Crystal record: GeHf5N8 (R-3m)

This crystal was derived from GeSi5N8 (R-3m; itself made from Si3N4 by substitution) by replacing Si by Hf.

How was it computed?
Structure relaxed by PBE in the program VASP. Also run on that structure: the hybrid HSE06@PBE (GPAW) and rSCAN (VASP). Relaxed separately: the machine-learned potential PET-MAD-S 1.6.

Computing times, on virtual CPUs of a shared server
Method | k-points | One run
PBE (VASP) | 6×6×6 | not given
rSCAN (VASP) | 6×6×6 | not given
HSE06@PBE (GPAW) | 3×3×3 | 3.7 min on 4 CPUs
PET-MAD-S 1.6 | n/a | under 1 s on 1 CPU
One run is the wall time to compute the 14-atom cell from scratch, at fixed geometry with those k-points, plus any analysis of its bands, orbitals and charges, which differs between methods.

The HSE06@PBE k-mesh misses a band edge, which was reached by a step of 0.13 eV along the PBE bands.

What does the calculation predict?
Band gap (eV): PBE gives 0.60, HSE06@PBE gives 1.61, rSCAN gives 0.97
Formation energy (eV/atom): PBE gives −1.273, PET-MAD-S 1.6 gives −1.527
Volume per atom (Å³): PBE gives 12.91, PET-MAD-S 1.6 gives 12.62
Bulk modulus (GPa): PET-MAD-S 1.6 gives 221
Harmonic-mean electron mass (m_e): PBE gives 0.257
Harmonic-mean hole mass (m_e): PBE gives 0.63

In PBE the gap is indirect; the valence edge is mainly N p; the conduction edge is mainly Ge s and Hf d.

What is known of its stability?
At 0 K, PET-MAD-S 1.6 finds no imaginary vibration at the zone centre.

Where are the atoms?
The crystal is trigonal, R-3m (No. 166, hexagonal axes), with a = 6.412 Å, c = 15.229 Å. Its sites are N 18h (0.1533, 0.3066, 0.0830), 6c (0, 0, 0.2425); Hf 9d (0, 1/2, 1/2), 6c (0, 0, 0.3750); Ge 3a (0, 0, 0). Ge has 6 N at 2.12 Å.